Relaxed structures: Pt2B

In Pt2B, one Pt atom in 16 was replaced by Na, V or Hf. All runs used one cell of 24 atoms, in which the atoms and the lattice relaxed.

Na substituting for Pt in Pt2B (P63/mmc), 1 in 16, relaxed in PBEsol:
{"group": "P3m1", "cell": {"a": 5.832, "c": 10.339}, "sites": [["B", "1a", 0, 0, 0.2508], ["B", "1c", "2/3", "1/3", 0.7519], ["B", "3d", 0.1776, 0.3552, 0.7587], ["B", "3d", 0.5022, 0.0044, 0.2494], ["Na", "1a", 0, 0, 0.5877], ["Pt", "1a", 0, 0, 0.858], ["Pt", "1c", "2/3", "1/3", 0.1197], ["Pt", "1c", "2/3", "1/3", 0.3898], ["Pt", "3d", 0.0008, 0.5004, 0.6193], ["Pt", "3d", 0.1666, 0.3332, 0.1142], ["Pt", "3d", 0.171, 0.3421, 0.3816], ["Pt", "3d", 0.5024, 0.0048, 0.8909]]}

V substituting for Pt in Pt2B (P63/mmc), 1 in 16, spin-polarized, relaxed in PBEsol:
{"group": "P3m1", "cell": {"a": 5.82, "c": 10.266}, "sites": [["B", "1a", 0, 0, 0.2475], ["B", "1c", "2/3", "1/3", 0.7513], ["B", "3d", 0.1738, 0.3476, 0.7542], ["B", "3d", 0.5016, 0.0032, 0.25], ["Pt", "1a", 0, 0, 0.8631], ["Pt", "1c", "2/3", "1/3", 0.1173], ["Pt", "1c", "2/3", "1/3", 0.3853], ["Pt", "3d", 0.1662, 0.3324, 0.3872], ["Pt", "3d", 0.167, 0.334, 0.1163], ["Pt", "3d", 0.5009, 0.0018, 0.6159], ["Pt", "3d", 0.5012, 0.0024, 0.889], ["V", "1a", 0, 0, 0.5975]]}

Hf substituting for Pt in Pt2B (P63/mmc), 1 in 16, relaxed in PBEsol:
{"group": "P3m1", "cell": {"a": 5.905, "c": 10.222}, "sites": [["B", "1a", 0, 0, 0.2456], ["B", "1c", "2/3", "1/3", 0.7514], ["B", "3d", 0.1809, 0.3618, 0.7639], ["B", "3d", 0.5046, 0.0093, 0.2464], ["Hf", "1a", 0, 0, 0.5884], ["Pt", "1a", 0, 0, 0.8573], ["Pt", "1c", "2/3", "1/3", 0.1169], ["Pt", "1c", "2/3", "1/3", 0.3841], ["Pt", "3d", 0.1672, 0.3345, 0.117], ["Pt", "3d", 0.1706, 0.3412, 0.3837], ["Pt", "3d", 0.5007, 0.0014, 0.6172], ["Pt", "3d", 0.5034, 0.0069, 0.8906]]}
